Relaxed structures: AgGaTe2

In AgGaTe2, one Ga atom in 8 was replaced by Zn, Sn or Pb. All runs used one cell of 32 atoms, in which the atoms and the lattice relaxed.

AgGaTe2 (I-42d), relaxed in PBEsol:
{"group": "I-42d", "cell": {"a": 6.314, "c": 11.99}, "sites": [["Ag", "4a", 0, 0, 0], ["Ga", "4b", 0, 0, 0.5], ["Te", "8d", 0.2351, 0.25, 0.625]]}

Zn substituting for Ga in AgGaTe2 (I-42d), 1 in 8, relaxed in r2SCAN:
{"group": "I-4", "cell": {"a": 8.99, "c": 24.23}, "sites": [["Ag", "4e", 0, 0, 0.2478], ["Ag", "4f", 0, 0.5, 0.0018], ["Ag", "8g", 0.2478, 0.7478, 0.1248], ["Ga", "2b", 0, 0, 0.5], ["Ga", "2c", 0, 0.5, 0.25], ["Ga", "2d", 0, 0.5, 0.75], ["Ga", "8g", 0.2472, 0.7473, 0.3757], ["Te", "8g", 0.0093, 0.2411, 0.5624], ["Te", "8g", 0.0094, 0.7427, 0.3114], ["Te", "8g", 0.0099, 0.2398, 0.0625], ["Te", "8g", 0.01, 0.739, 0.8135], ["Zn", "2a", 0, 0, 0]]}

Zn substituting for Ga in AgGaTe2 (I-42d), 1 in 8, relaxed in PBEsol:
{"group": "I-4", "cell": {"a": 8.876, "c": 24.135}, "sites": [["Ag", "4e", 0, 0, 0.248], ["Ag", "4f", 0, 0.5, 0.0016], ["Ag", "8g", 0.2476, 0.2517, 0.3751], ["Ga", "2b", 0, 0, 0.5], ["Ga", "2c", 0, 0.5, 0.25], ["Ga", "2d", 0, 0.5, 0.75], ["Ga", "8g", 0.2468, 0.2524, 0.1241], ["Te", "8g", 0.0067, 0.2414, 0.0622], ["Te", "8g", 0.0067, 0.2439, 0.5624], ["Te", "8g", 0.0071, 0.7452, 0.3115], ["Te", "8g", 0.0071, 0.7418, 0.8136], ["Zn", "2a", 0, 0, 0]]}

Sn substituting for Ga in AgGaTe2 (I-42d), 1 in 8, spin-polarized, relaxed in r2SCAN:
{"group": "I-4", "cell": {"a": 9.083, "c": 24.402}, "sites": [["Ag", "4e", 0, 0, 0.2448], ["Ag", "4f", 0, 0.5, 0.5028], ["Ag", "8g", 0.2459, 0.7507, 0.6266], ["Ga", "2b", 0, 0, 0.5], ["Ga", "2c", 0, 0.5, 0.25], ["Ga", "2d", 0, 0.5, 0.75], ["Ga", "8g", 0.2412, 0.7547, 0.3722], ["Sn", "2a", 0, 0, 0], ["Te", "8g", 0.0058, 0.7452, 0.3088], ["Te", "8g", 0.0108, 0.2383, 0.5629], ["Te", "8g", 0.0119, 0.2605, 0.0685], ["Te", "8g", 0.0131, 0.7364, 0.8137]]}

Pb substituting for Ga in AgGaTe2 (I-42d), 1 in 8, spin-polarized, relaxed in r2SCAN:
{"group": "I-4", "cell": {"a": 9.087, "c": 24.474}, "sites": [["Ag", "4e", 0, 0, 0.2429], ["Ag", "4f", 0, 0.5, 0.5034], ["Ag", "8g", 0.2452, 0.7518, 0.6273], ["Ga", "2b", 0, 0, 0.5], ["Ga", "2c", 0, 0.5, 0.25], ["Ga", "2d", 0, 0.5, 0.75], ["Ga", "8g", 0.2391, 0.7556, 0.3718], ["Pb", "2a", 0, 0, 0], ["Te", "8g", 0.0057, 0.747, 0.3076], ["Te", "8g", 0.0105, 0.2377, 0.5631], ["Te", "8g", 0.0122, 0.2672, 0.0706], ["Te", "8g", 0.0138, 0.7351, 0.8141]]}

Pb substituting for Ga in AgGaTe2 (I-42d), 1 in 8, spin-polarized, relaxed in PBEsol:
{"group": "I-4", "cell": {"a": 8.969, "c": 24.39}, "sites": [["Ag", "4e", 0, 0, 0.244], ["Ag", "4f", 0, 0.5, 0.5034], ["Ag", "8g", 0.2452, 0.7515, 0.6271], ["Ga", "2b", 0, 0, 0.5], ["Ga", "2c", 0, 0.5, 0.25], ["Ga", "2d", 0, 0.5, 0.75], ["Ga", "8g", 0.2405, 0.7552, 0.372], ["Pb", "2a", 0, 0, 0], ["Te", "8g", 0.0034, 0.7489, 0.3081], ["Te", "8g", 0.0079, 0.2407, 0.5631], ["Te", "8g", 0.009, 0.2692, 0.0702], ["Te", "8g", 0.0103, 0.7385, 0.8139]]}
